Relaxed structures: In3Al2AsSb4

In In3Al2AsSb4, every As atom was replaced by N or P. Each began in the structure of In3Al2AsSb4, and the atoms and the lattice relaxed within its symmetry.

In3Al2AsSb4 (R3m), relaxed in PBE (CP2K):
{"group": "R3m", "cell": {"a": 4.521, "c": 55.563}, "sites": [["Al", "3a", 0, 0, 0.4022], ["Al", "3a", 0, 0, 0.6008], ["As", "3a", 0, 0, 0.747], ["In", "3a", 0, 0, 0.0012], ["In", "3a", 0, 0, 0.1997], ["In", "3a", 0, 0, 0.7955], ["Sb", "3a", 0, 0, 0.1482], ["Sb", "3a", 0, 0, 0.3537], ["Sb", "3a", 0, 0, 0.5523], ["Sb", "3a", 0, 0, 0.9494]]}

In3Al2NSb4 (R3m), unstable to distortion according to a learned potential, relaxed in PBEsol (VASP):
{"group": "R3m", "cell": {"a": 4.286, "c": 53.687}, "sites": [["Al", "3a", 0, 0, 0.3991], ["Al", "3a", 0, 0, 0.5917], ["In", "3a", 0, 0, 0.2124], ["In", "3a", 0, 0, 0.804], ["In", "3a", 0, 0, 0.9963], ["N", "3a", 0, 0, 0.2521], ["Sb", "3a", 0, 0, 0.0486], ["Sb", "3a", 0, 0, 0.4487], ["Sb", "3a", 0, 0, 0.6414], ["Sb", "3a", 0, 0, 0.8556]]}

In3Al2NSb4 (R3m), unstable to distortion according to a learned potential, relaxed in PBE (CP2K):
{"group": "R3m", "cell": {"a": 4.38, "c": 54.436}, "sites": [["Al", "3a", 0, 0, 0.4079], ["Al", "3a", 0, 0, 0.601], ["In", "3a", 0, 0, 0.0037], ["In", "3a", 0, 0, 0.1964], ["In", "3a", 0, 0, 0.7878], ["N", "3a", 0, 0, 0.748], ["Sb", "3a", 0, 0, 0.1444], ["Sb", "3a", 0, 0, 0.3583], ["Sb", "3a", 0, 0, 0.5515], ["Sb", "3a", 0, 0, 0.951]]}

In3Al2PSb4 (R3m), relaxed in PBEsol (VASP):
{"group": "R3m", "cell": {"a": 4.409, "c": 54.335}, "sites": [["Al", "3a", 0, 0, 0.3991], ["Al", "3a", 0, 0, 0.5964], ["In", "3a", 0, 0, 0.2058], ["In", "3a", 0, 0, 0.8012], ["In", "3a", 0, 0, 0.9983], ["P", "3a", 0, 0, 0.2529], ["Sb", "3a", 0, 0, 0.0501], ["Sb", "3a", 0, 0, 0.4481], ["Sb", "3a", 0, 0, 0.6454], ["Sb", "3a", 0, 0, 0.8526]]}

In3Al2PSb4 (R3m), relaxed in PBE (CP2K):
{"group": "R3m", "cell": {"a": 4.487, "c": 55.301}, "sites": [["Al", "3a", 0, 0, 0.3992], ["Al", "3a", 0, 0, 0.5967], ["In", "3a", 0, 0, 0.2058], ["In", "3a", 0, 0, 0.801], ["In", "3a", 0, 0, 0.9983], ["P", "3a", 0, 0, 0.2528], ["Sb", "3a", 0, 0, 0.0503], ["Sb", "3a", 0, 0, 0.4479], ["Sb", "3a", 0, 0, 0.6454], ["Sb", "3a", 0, 0, 0.8526]]}
